Relaxed structures: YPtCuGa2

In YPtCuGa2, one Y atom in 6 was replaced by Sc, Zr or Nd. All runs used one cell of 30 atoms, in which the atoms and the lattice relaxed.

YPtCuGa2 (P4/nmm), relaxed in r2SCAN:
{"group": "P4/nmm", "origin": 2, "cell": {"a": 4.136, "c": 10.382}, "sites": [["Cu", "2a", 0.25, 0.75, 0], ["Ga", "2b", 0.25, 0.75, 0.5], ["Ga", "2c", 0.25, 0.25, 0.1225], ["Pt", "2c", 0.25, 0.25, 0.3596], ["Y", "2c", 0.25, 0.25, 0.7558]]}

YPtCuGa2 (started in P4/nmm), relaxed in PBEsol (doubtful: it relaxed to a cell whose proportions differ from the given one's by over 8%):
{"group": "Cmme", "cell": {"a": 5.802, "b": 5.805, "c": 10.362}, "sites": [["Cu", "4a", 0.25, 0, 0], ["Ga", "4b", 0.25, 0, 0.5], ["Ga", "4g", 0, 0.25, 0.1223], ["Pt", "4g", 0, 0.25, 0.3586], ["Y", "4g", 0, 0.25, 0.7556]]}

YPtCuGa2 (started in P4/nmm), relaxed in HSE06:
{"group": "Cmme", "cell": {"a": 5.884, "b": 5.892, "c": 10.381}, "sites": [["Cu", "4a", 0.25, 0, 0], ["Ga", "4b", 0.25, 0, 0.5], ["Ga", "4g", 0, 0.25, 0.8759], ["Pt", "4g", 0, 0.25, 0.6393], ["Y", "4g", 0, 0.25, 0.2486]]}

Sc substituting for Y in YPtCuGa2 (P4/nmm), 1 in 6, relaxed in r2SCAN:
{"group": "Cmm2", "cell": {"a": 5.805, "b": 17.409, "c": 10.441}, "sites": [["Cu", "4c", 0.25, 0.25, 0.0011], ["Cu", "8f", 0.2485, 0.4158, 0.0013], ["Ga", "2a", 0, 0, 0.8816], ["Ga", "2b", 0, 0.5, 0.1226], ["Ga", "4c", 0.25, 0.25, 0.4963], ["Ga", "4e", 0, 0.1657, 0.1247], ["Ga", "4e", 0, 0.3327, 0.8758], ["Ga", "8f", 0.2496, 0.0811, 0.5], ["Pt", "2a", 0, 0, 0.6462], ["Pt", "2b", 0, 0.5, 0.3559], ["Pt", "4e", 0, 0.1631, 0.3593], ["Pt", "4e", 0, 0.3335, 0.6387], ["Sc", "2a", 0, 0, 0.2381], ["Y", "2b", 0, 0.5, 0.7586], ["Y", "4e", 0, 0.1667, 0.7555], ["Y", "4e", 0, 0.3333, 0.2445]]}

Sc substituting for Y in YPtCuGa2 (P4/nmm), 1 in 6, relaxed in PBEsol (doubtful: it relaxed to a cell whose proportions differ from the given one's by over 8%):
{"group": "Cmm2", "cell": {"a": 5.754, "b": 17.257, "c": 10.447}, "sites": [["Cu", "4c", 0.25, 0.25, 0.0011], ["Cu", "8f", 0.2471, 0.4162, 0.0011], ["Ga", "2a", 0, 0, 0.8814], ["Ga", "2b", 0, 0.5, 0.1241], ["Ga", "4c", 0.25, 0.25, 0.4953], ["Ga", "4e", 0, 0.1655, 0.1239], ["Ga", "4e", 0, 0.3327, 0.8757], ["Ga", "8f", 0.2497, 0.0816, 0.5008], ["Pt", "2a", 0, 0, 0.6472], ["Pt", "2b", 0, 0.5, 0.3563], ["Pt", "4e", 0, 0.1626, 0.3574], ["Pt", "4e", 0, 0.3327, 0.6401], ["Sc", "2a", 0, 0, 0.2379], ["Y", "2b", 0, 0.5, 0.7581], ["Y", "4e", 0, 0.1665, 0.756], ["Y", "4e", 0, 0.3331, 0.2444]]}

Sc substituting for Y in YPtCuGa2 (P4/nmm), 1 in 6, relaxed in HSE06:
{"group": "Cmm2", "cell": {"a": 5.844, "b": 17.543, "c": 10.428}, "sites": [["Cu", "4c", 0.25, 0.25, 0.0014], ["Cu", "8f", 0.2495, 0.4132, 0.0008], ["Ga", "2a", 0, 0, 0.8835], ["Ga", "2b", 0, 0.5, 0.1184], ["Ga", "4c", 0.25, 0.25, 0.4971], ["Ga", "4e", 0, 0.167, 0.1287], ["Ga", "4e", 0, 0.3313, 0.8721], ["Ga", "8f", 0.2498, 0.4204, 0.4995], ["Pt", "2a", 0, 0, 0.648], ["Pt", "2b", 0, 0.5, 0.3518], ["Pt", "4e", 0, 0.1626, 0.3628], ["Pt", "4e", 0, 0.3349, 0.6358], ["Sc", "2a", 0, 0, 0.2456], ["Y", "2b", 0, 0.5, 0.7571], ["Y", "4e", 0, 0.1666, 0.7492], ["Y", "4e", 0, 0.3335, 0.2498]]}

Zr substituting for Y in YPtCuGa2 (P4/nmm), 1 in 6, relaxed in r2SCAN:
{"group": "Cmm2", "cell": {"a": 5.792, "b": 17.41, "c": 10.434}, "sites": [["Cu", "4c", 0.25, 0.25, 0.0018], ["Cu", "8f", 0.2492, 0.4158, 0.0021], ["Ga", "2a", 0, 0, 0.8824], ["Ga", "2b", 0, 0.5, 0.1227], ["Ga", "4c", 0.25, 0.25, 0.4965], ["Ga", "4e", 0, 0.1647, 0.1257], ["Ga", "4e", 0, 0.3333, 0.8758], ["Ga", "8f", 0.2489, 0.0803, 0.4989], ["Pt", "2a", 0, 0, 0.647], ["Pt", "2b", 0, 0.5, 0.3544], ["Pt", "4e", 0, 0.163, 0.3597], ["Pt", "4e", 0, 0.3346, 0.6379], ["Y", "2b", 0, 0.5, 0.7598], ["Y", "4e", 0, 0.1668, 0.7551], ["Y", "4e", 0, 0.3326, 0.2445], ["Zr", "2a", 0, 0, 0.2354]]}

Zr substituting for Y in YPtCuGa2 (P4/nmm), 1 in 6, relaxed in PBEsol (doubtful: it relaxed to a cell whose proportions differ from the given one's by over 8%):
{"group": "Cmm2", "cell": {"a": 5.735, "b": 17.225, "c": 10.463}, "sites": [["Cu", "4c", 0.25, 0.25, 0.0015], ["Cu", "8f", 0.2471, 0.4156, 0.0022], ["Ga", "2a", 0, 0, 0.8837], ["Ga", "2b", 0, 0.5, 0.1238], ["Ga", "4c", 0.25, 0.25, 0.4954], ["Ga", "4e", 0, 0.1648, 0.1254], ["Ga", "4e", 0, 0.333, 0.8747], ["Ga", "8f", 0.2485, 0.0802, 0.4999], ["Pt", "2a", 0, 0, 0.6499], ["Pt", "2b", 0, 0.5, 0.3543], ["Pt", "4e", 0, 0.1623, 0.3579], ["Pt", "4e", 0, 0.3341, 0.6388], ["Y", "2b", 0, 0.5, 0.7606], ["Y", "4e", 0, 0.1665, 0.7552], ["Y", "4e", 0, 0.3328, 0.2447], ["Zr", "2a", 0, 0, 0.2323]]}

Zr substituting for Y in YPtCuGa2 (P4/nmm), 1 in 6, relaxed in HSE06:
{"group": "Cmm2", "cell": {"a": 5.842, "b": 17.535, "c": 10.4}, "sites": [["Cu", "4c", 0.25, 0.25, 0.0029], ["Cu", "8f", 0.2491, 0.0824, 0.0015], ["Ga", "2a", 0, 0, 0.8758], ["Ga", "2b", 0, 0.5, 0.1253], ["Ga", "4c", 0.25, 0.25, 0.4975], ["Ga", "4e", 0, 0.1632, 0.1264], ["Ga", "4e", 0, 0.334, 0.8767], ["Ga", "8f", 0.2497, 0.0815, 0.4975], ["Pt", "2a", 0, 0, 0.6407], ["Pt", "2b", 0, 0.5, 0.3565], ["Pt", "4e", 0, 0.1644, 0.3604], ["Pt", "4e", 0, 0.3346, 0.6385], ["Y", "2b", 0, 0.5, 0.7528], ["Y", "4e", 0, 0.1671, 0.7512], ["Y", "4e", 0, 0.332, 0.2477], ["Zr", "2a", 0, 0, 0.2506]]}
